Computed properties of Pt4SiGe3 (R3)

Pt4SiGe3 was modelled from CoSi (P213) by replacing 75% of the Si by Ge in an ordered pattern, then replacing Co by Pt.

The geometry is from PBE (420 eV cutoff) under symmetry constraints. Values from the machine-learned potential MACE-MPA-0 follow a separate relaxation.

Computing times, on virtual CPUs of a shared Intel Xeon (Granite Rapids) server
Method | k-points | One run
PBE | 8×8×8 | 3 min on 1 CPU
r2SCAN | 8×8×8 | 3.1 min on 1 CPU
MACE-MPA-0 | n/a | under 1 s on 1 CPU
One run is the wall time to compute the 8-atom cell from scratch, at fixed geometry with those k-points, plus any analysis of its bands, orbitals and charges, which differs between methods.

An atom moved by 1.1 Å as the cell relaxed, so its bonds may not be those that it was built with. A machine-learned potential finds that this structure, once disturbed, distorts and gains at least 46 meV per atom. The density of states is a broadened average over interpolated bands, and can be 20% or more from the value at the Fermi level itself.

{"space_group": "R3 (No. 146, hexagonal axes)", "abc_angstrom": [7.241, 7.241, 8.63], "angles": [90, 90, 120], "sites": [["Ge", "9b", 0.1031, 0.2791, 0.0725], ["Si", "3a", 0, 0, 0.7851], ["Pt", "9b", 0.0434, 0.5531, 0.2358], ["Pt", "3a", 0, 0, 0.2901]]}

Property | PBE | MACE-MPA-0
Formation energy (eV/atom) | −0.373 | −0.372
Volume per atom (Å³) | 16.33 | 16.05
Density of states at E_F (states/eV per atom) | 0.24 | n/a

It has no band gap in PBE.

At 0 K, MACE-MPA-0 finds almost no stiffness against one strain.